Relaxed structures: TaNb2W2Mo

Films of TaNb2W2Mo were cut with (010) or (100) faces. Each has the bulk's composition, and bare surfaces. Indices refer to the conventional cell of the ordered crystal (Cmmm). The in-plane lattice was held at the bulk's, and all atoms relaxed.

TaNb2W2Mo (Cmmm), relaxed in PBEsol:
{"group": "Cmmm", "cell": {"a": 3.196, "b": 4.554, "c": 13.517}, "sites": [["Mo", "2b", 0, 0.5, 0], ["Nb", "4k", 0, 0, 0.1654], ["Ta", "2d", 0, 0, 0.5], ["W", "4l", 0, 0.5, 0.3329]]}

The (010) surface of TaNb2W2Mo (Cmmm), 11.4 Å film, relaxed in r2SCAN:
30
Lattice="13.5668 0 0 0 3.2195 0 0 0 22.1078" pbc="T T F"
Nb 2.273 1.61 6.441
Ta 6.783 1.61 6.431
Nb 11.294 1.61 6.441
Mo 0 0 6.606
W 4.525 0 6.598
W 9.042 0 6.598
Nb 2.254 0 8.747
Ta 6.783 0 8.74
Nb 11.312 0 8.747
Mo 0 1.61 8.741
W 4.524 1.61 8.766
W 9.043 1.61 8.766
Mo 0 0 11.054
W 4.522 0 11.054
W 9.045 0 11.054
Nb 2.241 1.61 11.054
Ta 6.783 1.61 11.054
Nb 11.326 1.61 11.054
W 4.524 1.61 13.341
W 9.043 1.61 13.341
Nb 2.254 0 13.361
Ta 6.783 0 13.368
Nb 11.312 0 13.361
Mo 0 1.61 13.367
Mo 0 0 15.501
W 4.525 0 15.509
W 9.042 0 15.509
Nb 2.273 1.61 15.667
Ta 6.783 1.61 15.677
Nb 11.294 1.61 15.667

The (010) surface of TaNb2W2Mo (Cmmm), 11.4 Å film, relaxed in PBEsol:
30
Lattice="13.5174 0 0 0 3.1962 0 0 0 22.1078" pbc="T T F"
Nb 2.257 1.598 6.496
Ta 6.759 1.598 6.47
Nb 11.26 1.598 6.496
W 4.503 0 6.629
W 9.014 0 6.629
Mo 0 0 6.656
Nb 2.246 0 8.772
Ta 6.759 0 8.758
Nb 11.272 0 8.772
Mo 0 1.598 8.765
W 4.505 1.598 8.782
W 9.013 1.598 8.782
Mo 0 0 11.054
W 4.503 0 11.054
W 9.014 0 11.054
Nb 2.232 1.598 11.054
Ta 6.759 1.598 11.054
Nb 11.285 1.598 11.054
Nb 2.246 0 13.336
Ta 6.759 0 13.35
Nb 11.272 0 13.336
Mo 0 1.598 13.343
W 4.505 1.598 13.326
W 9.013 1.598 13.326
Mo 0 0 15.452
W 4.503 0 15.479
W 9.014 0 15.479
Nb 2.257 1.598 15.611
Ta 6.759 1.598 15.638
Nb 11.26 1.598 15.611

The (100) surface of TaNb2W2Mo (Cmmm), 9.6 Å film, relaxed in r2SCAN:
36
Lattice="13.5668 0 0 0 4.5966 0 0 0 20.9909" pbc="T T F"
Nb 2.52 2.298 6.469
Nb 11.046 2.298 6.469
Ta 6.783 2.298 6.574
Mo 0 0 6.68
W 4.367 0 6.699
W 9.2 0 6.699
Ta 6.783 0 8.048
Mo 0 2.298 7.992
Nb 2.203 0 8.073
Nb 11.364 0 8.073
W 4.536 2.298 8.091
W 9.03 2.298 8.091
Mo 0 0 9.728
W 4.519 0 9.695
W 9.047 0 9.695
Nb 2.246 2.298 9.668
Ta 6.783 2.298 9.651
Nb 11.321 2.298 9.668
Nb 2.246 0 11.323
Ta 6.783 0 11.34
Nb 11.321 0 11.323
Mo 0 2.298 11.263
W 4.519 2.298 11.296
W 9.047 2.298 11.296
W 4.536 0 12.9
W 9.03 0 12.9
Nb 2.203 2.298 12.918
Ta 6.783 2.298 12.943
Nb 11.364 2.298 12.918
Mo 0 0 12.999
Mo 0 2.298 14.311
W 4.367 2.298 14.292
W 9.2 2.298 14.292
Ta 6.783 0 14.416
Nb 2.52 0 14.521
Nb 11.046 0 14.521

The (100) surface of TaNb2W2Mo (Cmmm), 9.6 Å film, relaxed in PBEsol:
36
Lattice="13.5174 0 0 0 4.5539 0 0 0 20.9909" pbc="T T F"
Nb 2.467 2.277 6.505
Nb 11.05 2.277 6.505
Ta 6.759 2.277 6.57
Mo 0 0 6.717
W 4.379 0 6.721
W 9.139 0 6.721
Mo 0 2.277 8.02
Nb 2.197 0 8.089
Ta 6.759 0 8.055
Nb 11.32 0 8.089
W 4.516 2.277 8.101
W 9.001 2.277 8.101
Mo 0 0 9.724
W 4.501 0 9.696
W 9.016 0 9.696
Nb 2.236 2.277 9.665
Ta 6.759 2.277 9.653
Nb 11.281 2.277 9.665
Nb 2.236 0 11.326
Ta 6.759 0 11.338
Nb 11.281 0 11.326
Mo 0 2.277 11.267
W 4.501 2.277 11.295
W 9.016 2.277 11.295
W 4.516 0 12.89
W 9.001 0 12.89
Nb 2.197 2.277 12.902
Ta 6.759 2.277 12.936
Nb 11.32 2.277 12.902
Mo 0 0 12.97
Mo 0 2.277 14.274
W 4.379 2.277 14.27
W 9.139 2.277 14.27
Ta 6.759 0 14.421
Nb 2.467 0 14.486
Nb 11.05 0 14.486
